Relaxed structures: Ca3Cu7MgZn

The Mg and Zn atoms of Ca3Cu7MgZn were arranged in different patterns on the sites that they share. All patterns used one cell of 24 atoms with 4 of these sites, and the atoms and the lattice relaxed.

Ca3Cu7MgZn (R-3m), R-3m order with 100% unlike pairs, relaxed in PBEsol:
{"group": "R-3m", "cell": {"a": 5.222, "c": 50.196}, "sites": [["Ca", "6c", 0, 0, 0.179], ["Ca", "6c", 0, 0, 0.2488], ["Ca", "6c", 0, 0, 0.3198], ["Cu", "3a", 0, 0, 0], ["Cu", "3b", 0, 0, 0.5], ["Cu", "18h", 0.0022, 0.5011, 0.2923], ["Cu", "18h", 0.0082, 0.5041, 0.2081], ["Mg", "6c", 0, 0, 0.0835], ["Zn", "6c", 0, 0, 0.4155]]}

Ca3Cu7MgZn (R-3m), R-3m order with 0% unlike pairs, relaxed in r2SCAN:
{"group": "R-3m", "cell": {"a": 5.293, "c": 50.186}, "sites": [["Ca", "3a", 0, 0, 0], ["Ca", "3b", 0, 0, 0.5], ["Ca", "6c", 0, 0, 0.0713], ["Ca", "6c", 0, 0, 0.4302], ["Cu", "6c", 0, 0, 0.2479], ["Cu", "18h", 0.0039, 0.502, 0.4598], ["Cu", "18h", 0.0081, 0.504, 0.9564], ["Mg", "6c", 0, 0, 0.3345], ["Zn", "6c", 0, 0, 0.1658]]}

Ca3Cu7MgZn (R-3m), R-3m order with 0% unlike pairs, relaxed in PBEsol:
{"group": "R-3m", "cell": {"a": 5.241, "c": 50.007}, "sites": [["Ca", "3a", 0, 0, 0], ["Ca", "3b", 0, 0, 0.5], ["Ca", "6c", 0, 0, 0.0696], ["Ca", "6c", 0, 0, 0.4286], ["Cu", "6c", 0, 0, 0.252], ["Cu", "18h", 0.0029, 0.5014, 0.9597], ["Cu", "18h", 0.0053, 0.5027, 0.4563], ["Mg", "6c", 0, 0, 0.1658], ["Zn", "6c", 0, 0, 0.334]]}
